Relaxed structures: InN

In InN, every In atom was replaced by Ti, Cr or Hf. Each began in the structure of InN, and the atoms and the lattice relaxed within its symmetry.

HfN (Fm-3m), held on the lattice of InN, relaxed in PBEsol (VASP):
{"group": "Fm-3m", "cell": {"a": 4.65}, "sites": [["Hf", "4b", 0, 0, 0.5], ["N", "4a", 0, 0, 0]]}
